Relaxed structures: Pd5SnGe

One point defect at a time was put into Pd5SnGe: Sn-on-Pd antisite (12-fold site); Sn vacancy; Pd-on-Sn antisite. The perfect cell has 28 atoms. Its lattice was held, and the atoms relaxed.

A neutral Sn-on-Pd antisite (12-fold site) in Pd5SnGe (P4/mmm), 28-atom cell, relaxed in r2SCAN:
{"group": "I4/mmm", "cell": {"a": 8.031, "c": 13.979}, "sites": [["Ge", "4d", 0, 0.5, 0.25], ["Ge", "4e", 0, 0, 0.249], ["Pd", "2b", 0, 0, 0.5], ["Pd", "4c", 0, 0.5, 0], ["Pd", "16n", 0, 0.2493, 0.1403], ["Pd", "16n", 0, 0.2507, 0.3524], ["Sn", "2a", 0, 0, 0], ["Sn", "8h", 0.2354, 0.2354, 0.5]]}

A neutral Sn-on-Pd antisite (12-fold site) in Pd5SnGe (P4/mmm), 28-atom cell, relaxed in PBEsol:
{"group": "I4/mmm", "cell": {"a": 7.98, "c": 13.886}, "sites": [["Ge", "4d", 0, 0.5, 0.25], ["Ge", "4e", 0, 0, 0.2487], ["Pd", "2b", 0, 0, 0.5], ["Pd", "4c", 0, 0.5, 0], ["Pd", "16n", 0, 0.2498, 0.1401], ["Pd", "16n", 0, 0.2505, 0.3526], ["Sn", "2a", 0, 0, 0], ["Sn", "8h", 0.2356, 0.2356, 0.5]]}

A neutral Sn vacancy in Pd5SnGe (P4/mmm), 28-atom cell, relaxed in r2SCAN:
{"group": "I4/mmm", "cell": {"a": 8.031, "c": 13.979}, "sites": [["Ge", "8f", 0.25, 0.25, 0.25], ["Pd", "8h", 0.245, 0.245, 0.5], ["Pd", "16n", 0, 0.2486, 0.3558], ["Pd", "16n", 0, 0.2503, 0.1415], ["Sn", "2a", 0, 0, 0], ["Sn", "4c", 0, 0.5, 0]]}

A neutral Sn vacancy in Pd5SnGe (P4/mmm), 28-atom cell, relaxed in PBEsol:
{"group": "I4/mmm", "cell": {"a": 7.98, "c": 13.886}, "sites": [["Ge", "8f", 0.25, 0.25, 0.25], ["Pd", "8h", 0.2446, 0.2446, 0.5], ["Pd", "16n", 0, 0.2477, 0.3563], ["Pd", "16n", 0, 0.2505, 0.1414], ["Sn", "2a", 0, 0, 0], ["Sn", "4c", 0, 0.5, 0]]}

A neutral Pd-on-Sn antisite in Pd5SnGe (P4/mmm), 28-atom cell, relaxed in r2SCAN:
{"group": "I4/mmm", "cell": {"a": 8.031, "c": 13.979}, "sites": [["Ge", "8f", 0.25, 0.25, 0.25], ["Pd", "2b", 0, 0, 0.5], ["Pd", "8h", 0.2497, 0.2497, 0.5], ["Pd", "16n", 0, 0.2467, 0.3566], ["Pd", "16n", 0, 0.2512, 0.1433], ["Sn", "2a", 0, 0, 0], ["Sn", "4c", 0, 0.5, 0]]}

A neutral Pd-on-Sn antisite in Pd5SnGe (P4/mmm), 28-atom cell, relaxed in PBEsol:
{"group": "I4/mmm", "cell": {"a": 7.98, "c": 13.886}, "sites": [["Ge", "8f", 0.25, 0.25, 0.25], ["Pd", "2b", 0, 0, 0.5], ["Pd", "8h", 0.2491, 0.2491, 0.5], ["Pd", "16n", 0, 0.246, 0.3571], ["Pd", "16n", 0, 0.2514, 0.1431], ["Sn", "2a", 0, 0, 0], ["Sn", "4c", 0, 0.5, 0]]}
